Tetragonal Hf2Si2SeS from first principles

The starting structure is that of ZrSiS (P4/nmm), with half of the S replaced by Se and Zr replaced by Hf in one ordered arrangement.

GPAW relaxed the cell in PBE, with GPAW's PBE PAW data sets, plane waves to 400 eV, Gaussian smearing of 0.02 eV. A copy was also relaxed with the machine-learned potential MACE-MPA-0 and SCAN (GPAW).

Computing times, on virtual CPUs of a shared server
Method | k-points | One run
PBE (GPAW) | 8×8×3 | 30 s on 2 CPUs
SCAN (GPAW) | 8×8×3 | 78 s on 2 CPUs
HSE06 (VASP) | 4×4×2 | not given
MACE-MPA-0 | n/a | under 1 s on 1 CPU
One run is the wall time to compute the 6-atom cell from scratch, at fixed geometry with those k-points, plus any analysis of its bands, orbitals and charges, which differs between methods.

The formation energy's elemental references include the S8 molecule.

The crystal is tetragonal (P4mm). Its primitive cell in fractional coordinates:
a, b, c = 3.56, 3.56, 8.345 Å; α, β, γ = 90°, 90°, 90°
Si 0 0.5 0.9976
Si 0.5 0 0.9976
S 0 0 0.6306
Se 0.5 0.5 0.3816
Hf 0 0 0.2532
Hf 0.5 0.5 0.7394

Property | Method and value
Formation energy (eV/atom) | PBE gives −1.063, MACE-MPA-0 gives −1.074, SCAN gives −1.140
Volume per atom (Å³) | PBE gives 17.63, MACE-MPA-0 gives 17.33, SCAN gives 17.25
Bulk modulus (GPa) | PBE gives 111, MACE-MPA-0 gives 131, SCAN gives 118
Highest TO phonon at Γ (cm⁻¹) | PBE gives 343, MACE-MPA-0 gives 295, SCAN gives 340

It has no band gap in PBE.

At 0 K, PBE finds no imaginary vibration at the zone centre.